ZrAgSiAs (P4/nmm)

ZrAgSiAs was modelled from ZrCuSiAs (P4/nmm) by replacing Cu by Ag.

PBEsol: plane-wave DFT (GPAW), gave the structure
SevenNet-l3i5: machine-learned potential, relaxed for itself

Computing times, on virtual CPUs of a shared server
Method | k-points | One run
PBEsol (GPAW) | 11×11×4 | 3.7 min on 2 CPUs
SevenNet-l3i5 | n/a | under 1 s on 1 CPU
One run is the wall time to compute the 8-atom cell from scratch, at fixed geometry with those k-points, plus any analysis of its bands, orbitals and charges, which differs between methods.

A machine-learned potential finds that this structure, once disturbed, distorts and gains at least 21 meV per atom. The density of states is a broadened average over interpolated bands, and can be 20% or more from the value at the Fermi level itself.

The crystal is tetragonal (P4/nmm). Its primitive cell in extended XYZ format, in Å:
8
Lattice="3.7319 0 0 0 3.7319 0 0 0 9.954" pbc="T T T"
Si 1.866 1.866 0
Si 0 0 0
Ag 0 0 4.977
Ag 1.866 1.866 4.977
As 0 1.866 2.918
As 1.866 0 7.036
Zr 0 1.866 7.844
Zr 1.866 0 2.11

At 0 K, SevenNet-l3i5 finds it unstable, with imaginary vibration in a supercell of 32 atoms (down to 30i cm⁻¹).

Property | PBEsol | SevenNet-l3i5
Formation energy (eV/atom) | −0.583 | −0.526
Volume per atom (Å³) | 17.33 | 17.99
Bulk modulus (GPa) | n/a | 109
Density of states at E_F (states/eV per atom) | 0.22 | n/a

It has no band gap in PBEsol.